Relaxed structures: SnZrS2Se2

In SnZrS2Se2, one Sn atom in 4 was replaced by V or Nb. All runs used one cell of 24 atoms, in which the atoms and the lattice relaxed.

SnZrS2Se2 (P3m1), relaxed in r2SCAN+D3(BJ):
{"group": "P3m1", "cell": {"a": 3.738, "c": 12.075}, "sites": [["S", "1c", "2/3", "1/3", 0.1247], ["S", "1c", "2/3", "1/3", 0.6199], ["Se", "1b", "1/3", "2/3", 0.3719], ["Se", "1b", "1/3", "2/3", 0.8732], ["Sn", "1a", 0, 0, 0.0051], ["Zr", "1a", 0, 0, 0.5051]]}

SnZrS2Se2 (P3m1), relaxed in rVV10:
{"group": "P3m1", "cell": {"a": 3.798, "c": 11.99}, "sites": [["S", "1c", "2/3", "1/3", 0.1296], ["S", "1c", "2/3", "1/3", 0.6209], ["Se", "1b", "1/3", "2/3", 0.369], ["Se", "1b", "1/3", "2/3", 0.8693], ["Sn", "1a", 0, 0, 0.0059], ["Zr", "1a", 0, 0, 0.5053]]}

V substituting for Sn in SnZrS2Se2 (P3m1), 1 in 4, spin-polarized, relaxed in r2SCAN+D3(BJ):
{"group": "P3m1", "cell": {"a": 7.437, "c": 11.948}, "sites": [["S", "1b", "1/3", "2/3", 0.1253], ["S", "1b", "1/3", "2/3", 0.6214], ["S", "3d", 0.319, 0.1595, 0.1201], ["S", "3d", 0.3337, 0.1669, 0.6207], ["Se", "1c", "2/3", "1/3", 0.3684], ["Se", "1c", "2/3", "1/3", 0.8713], ["Se", "3d", 0.1528, 0.3057, 0.8792], ["Se", "3d", 0.1665, 0.3331, 0.369], ["Sn", "3d", 0.0062, 0.5031, 0.9994], ["V", "1a", 0, 0, 0.0307], ["Zr", "1a", 0, 0, 0.5045], ["Zr", "3d", 0.0002, 0.5001, 0.5043]]}

V substituting for Sn in SnZrS2Se2 (P3m1), 1 in 4, spin-polarized, relaxed in rVV10:
{"group": "P3m1", "cell": {"a": 7.559, "c": 11.888}, "sites": [["S", "1b", "1/3", "2/3", 0.1303], ["S", "1b", "1/3", "2/3", 0.6228], ["S", "3d", 0.3111, 0.1555, 0.1238], ["S", "3d", 0.334, 0.167, 0.6217], ["Se", "1c", "2/3", "1/3", 0.3657], ["Se", "1c", "2/3", "1/3", 0.8664], ["Se", "3d", 0.1494, 0.2989, 0.8762], ["Se", "3d", 0.1666, 0.3332, 0.3669], ["Sn", "3d", 0.0086, 0.5043, 0.9977], ["V", "1a", 0, 0, 0.036], ["Zr", "1a", 0, 0, 0.5049], ["Zr", "3d", 0.0002, 0.5001, 0.5049]]}

Nb substituting for Sn in SnZrS2Se2 (P3m1), 1 in 4, spin-polarized, relaxed in r2SCAN+D3(BJ):
{"group": "P3m1", "cell": {"a": 7.481, "c": 12.028}, "sites": [["Nb", "1a", 0, 0, 0.0338], ["S", "1b", "1/3", "2/3", 0.123], ["S", "1b", "1/3", "2/3", 0.6206], ["S", "3d", 0.3287, 0.1644, 0.1221], ["S", "3d", 0.3334, 0.1667, 0.6199], ["Se", "1c", "2/3", "1/3", 0.3713], ["Se", "1c", "2/3", "1/3", 0.8701], ["Se", "3d", 0.1537, 0.3075, 0.8768], ["Se", "3d", 0.1668, 0.3336, 0.3714], ["Sn", "3d", 0.0079, 0.504, 0.9965], ["Zr", "1a", 0, 0, 0.5049], ["Zr", "3d", 0.0002, 0.5001, 0.5053]]}

Nb substituting for Sn in SnZrS2Se2 (P3m1), 1 in 4, spin-polarized, relaxed in rVV10:
{"group": "P3m1", "cell": {"a": 7.6, "c": 11.978}, "sites": [["Nb", "1a", 0, 0, 0.0383], ["S", "1b", "1/3", "2/3", 0.127], ["S", "1b", "1/3", "2/3", 0.6222], ["S", "3d", 0.3249, 0.1625, 0.1263], ["S", "3d", 0.3334, 0.1667, 0.621], ["Se", "1c", "2/3", "1/3", 0.3691], ["Se", "1c", "2/3", "1/3", 0.8651], ["Se", "3d", 0.151, 0.302, 0.8734], ["Se", "3d", 0.167, 0.334, 0.3695], ["Sn", "3d", 0.0094, 0.5047, 0.9948], ["Zr", "1a", 0, 0, 0.5051], ["Zr", "3d", 0.0002, 0.5001, 0.5061]]}
